Relaxed structures: B2NP

Hydrostatic pressure was applied to B2NP. The atoms and the lattice relaxed at each pressure.

B2NP (P-4m2), relaxed in HSE06 (VASP):
{"group": "P-4m2", "cell": {"a": 2.885, "c": 4.126}, "sites": [["B", "2g", 0, 0.5, 0.2935], ["N", "1d", 0, 0, 0.5], ["P", "1b", 0.5, 0.5, 0]]}

B2NP (P-4m2), relaxed in optB86b-vdW (VASP):
{"group": "P-4m2", "cell": {"a": 2.903, "c": 4.148}, "sites": [["B", "2g", 0, 0.5, 0.2926], ["N", "1d", 0, 0, 0.5], ["P", "1b", 0.5, 0.5, 0]]}

B2NP (P-4m2), relaxed in vdW-DF3-opt2 (Quantum ESPRESSO):
{"group": "P-4m2", "cell": {"a": 2.901, "c": 4.146}, "sites": [["B", "2g", 0, 0.5, 0.2927], ["N", "1d", 0, 0, 0.5], ["P", "1b", 0.5, 0.5, 0]]}

B2NP (P-4m2), relaxed in TPSSh (VASP):
{"group": "P-4m2", "cell": {"a": 2.899, "c": 4.137}, "sites": [["B", "2g", 0, 0.5, 0.2921], ["N", "1d", 0, 0, 0.5], ["P", "1b", 0.5, 0.5, 0]]}

B2NP (P-4m2), at 2 GPa, relaxed in HSE06 (VASP):
{"group": "P-4m2", "cell": {"a": 2.876, "c": 4.116}, "sites": [["B", "2g", 0, 0.5, 0.2938], ["N", "1d", 0, 0, 0.5], ["P", "1b", 0.5, 0.5, 0]]}

B2NP (P-4m2), at 2 GPa, relaxed in optB86b-vdW (VASP):
{"group": "P-4m2", "cell": {"a": 2.894, "c": 4.138}, "sites": [["B", "2g", 0, 0.5, 0.2929], ["N", "1d", 0, 0, 0.5], ["P", "1b", 0.5, 0.5, 0]]}

B2NP (P-4m2), at 2 GPa, relaxed in vdW-DF3-opt2 (Quantum ESPRESSO):
{"group": "P-4m2", "cell": {"a": 2.892, "c": 4.136}, "sites": [["B", "2g", 0, 0.5, 0.293], ["N", "1d", 0, 0, 0.5], ["P", "1b", 0.5, 0.5, 0]]}

B2NP (P-4m2), at 2 GPa, relaxed in TPSSh (VASP):
{"group": "P-4m2", "cell": {"a": 2.891, "c": 4.127}, "sites": [["B", "2g", 0, 0.5, 0.2924], ["N", "1d", 0, 0, 0.5], ["P", "1b", 0.5, 0.5, 0]]}

B2NP (P-4m2), at 4 GPa, relaxed in HSE06 (VASP):
{"group": "P-4m2", "cell": {"a": 2.868, "c": 4.106}, "sites": [["B", "2g", 0, 0.5, 0.2941], ["N", "1d", 0, 0, 0.5], ["P", "1b", 0.5, 0.5, 0]]}

B2NP (P-4m2), at 4 GPa, relaxed in optB86b-vdW (VASP):
{"group": "P-4m2", "cell": {"a": 2.886, "c": 4.127}, "sites": [["B", "2g", 0, 0.5, 0.2932], ["N", "1d", 0, 0, 0.5], ["P", "1b", 0.5, 0.5, 0]]}

B2NP (P-4m2), at 4 GPa, relaxed in vdW-DF3-opt2 (Quantum ESPRESSO):
{"group": "P-4m2", "cell": {"a": 2.884, "c": 4.126}, "sites": [["B", "2g", 0, 0.5, 0.2933], ["N", "1d", 0, 0, 0.5], ["P", "1b", 0.5, 0.5, 0]]}

B2NP (P-4m2), at 4 GPa, relaxed in TPSSh (VASP):
{"group": "P-4m2", "cell": {"a": 2.882, "c": 4.117}, "sites": [["B", "2g", 0, 0.5, 0.2927], ["N", "1d", 0, 0, 0.5], ["P", "1b", 0.5, 0.5, 0]]}

B2NP (P-4m2), at 8 GPa, relaxed in HSE06 (VASP):
{"group": "P-4m2", "cell": {"a": 2.853, "c": 4.088}, "sites": [["B", "2g", 0, 0.5, 0.2947], ["N", "1d", 0, 0, 0.5], ["P", "1b", 0.5, 0.5, 0]]}

B2NP (P-4m2), at 8 GPa, relaxed in PBEsol (Quantum ESPRESSO):
{"group": "P-4m2", "cell": {"a": 2.853, "c": 4.095}, "sites": [["B", "2g", 0, 0.5, 0.2956], ["N", "1d", 0, 0, 0.5], ["P", "1b", 0.5, 0.5, 0]]}

B2NP (P-4m2), at 8 GPa, relaxed in r2SCAN (VASP):
{"group": "P-4m2", "cell": {"a": 2.869, "c": 4.097}, "sites": [["B", "2g", 0, 0.5, 0.2927], ["N", "1d", 0, 0, 0.5], ["P", "1b", 0.5, 0.5, 0]]}

B2NP (P-4m2), at 8 GPa, relaxed in optB86b-vdW (VASP):
{"group": "P-4m2", "cell": {"a": 2.869, "c": 4.108}, "sites": [["B", "2g", 0, 0.5, 0.2938], ["N", "1d", 0, 0, 0.5], ["P", "1b", 0.5, 0.5, 0]]}

B2NP (P-4m2), at 8 GPa, relaxed in vdW-DF3-opt2 (Quantum ESPRESSO):
{"group": "P-4m2", "cell": {"a": 2.867, "c": 4.106}, "sites": [["B", "2g", 0, 0.5, 0.2939], ["N", "1d", 0, 0, 0.5], ["P", "1b", 0.5, 0.5, 0]]}

B2NP (P-4m2), at 8 GPa, relaxed in TPSSh (VASP):
{"group": "P-4m2", "cell": {"a": 2.866, "c": 4.098}, "sites": [["B", "2g", 0, 0.5, 0.2933], ["N", "1d", 0, 0, 0.5], ["P", "1b", 0.5, 0.5, 0]]}
